Crystal record: Ti2Cu2InGa (P-6m2)

This crystal was derived from Ti2Pd2InGa (P-6m2) by replacing Pd by Cu.

The geometry is from r2SCAN (our DFT code, 500 eV cutoff) under symmetry constraints. Values from PBEsol (our DFT code) follow a separate relaxation.

Computing times, on virtual CPUs of a shared AMD EPYC server
Method | k-points | One run
r2SCAN (our DFT code) | 9×9×6 | 45 s on 1 CPU
PBEsol (our DFT code) | 9×9×6 | 27 s on 1 CPU
OFR2 (VASP) | 9×9×6 | not given
SCAN (GPAW) | 9×9×6 | not given
HSE06 (our DFT code) | 7×7×5 | 69 s on 2 CPUs
One run is the wall time to compute the 6-atom cell from scratch, at fixed geometry with those k-points, plus any analysis of its bands, orbitals and charges, which differs between methods.

The plasma energy is the unscreened one, from the bands' slopes on the Fermi surface, which was sampled on a fine grid of its own, and not on the k-mesh. It is not the plasmon's energy, which is shifted by transitions between bands. Among metals that have been measured, Drude fits to optical data mostly come within 10% of such values for simple and noble metals. They are up to about 40% lower for transition metals and their compounds, and lower still for strongly correlated ones. The mean over directions is a root mean square, and can be far from the value in any one direction: here the values in the basal plane and along c differ by a factor of up to 2.0. The product ρλ of resistivity and mean free path follows from the Fermi surface alone, which was sampled on a fine grid of its own, and not on the k-mesh. It assumes one mean free path λ for all electrons, and gives neither ρ nor λ by itself. The smaller it is, the less resistivity a thin film's or wire's surfaces add. As a guide to real films it is rough: among metals that have been measured, fits to resistivity against thickness match it for some, and are larger for most, at times tenfold. The mean over directions is a harmonic one, and can be far from the value in any one direction: here the values in the basal plane and along c differ by a factor of up to 3.7.

data_Ti2Cu2InGa
_symmetry_space_group_name_H-M 'P-6m2'
_symmetry_Int_Tables_number 187
_cell_length_a 4.318
_cell_length_b 4.318
_cell_length_c 5.738
_cell_angle_alpha 90
_cell_angle_beta 90
_cell_angle_gamma 120
loop_
_atom_site_label
_atom_site_fract_x
_atom_site_fract_y
_atom_site_fract_z
Ti1 0 0 0.2411
Ga1 0.6667 0.3333 0
Cu1 0.3333 0.6667 0
Cu2 0.6667 0.3333 0.5
In1 0.3333 0.6667 0.5

Property | Method and value
Formation energy (eV/atom) | r2SCAN gives −0.229, PBEsol gives −0.226
Volume per atom (Å³) | r2SCAN gives 15.44, PBEsol gives 15.12
Drude plasma energy (mean over directions), in eV | r2SCAN gives 4.07, PBEsol gives 4.05
Resistivity times mean free path, ρλ (mean over directions), in 10⁻¹⁶ Ω m² | r2SCAN gives 10.2, PBEsol gives 9.9

It has no band gap in r2SCAN, and the states at the Fermi level are mainly Ti d. It has none in HSE06 either.

At 0 K, PBEsol finds an imaginary vibration in a supercell of 108 atoms, which may only come from too few k-points, though PBEsol in the program VASP finds no imaginary vibration at the zone centre.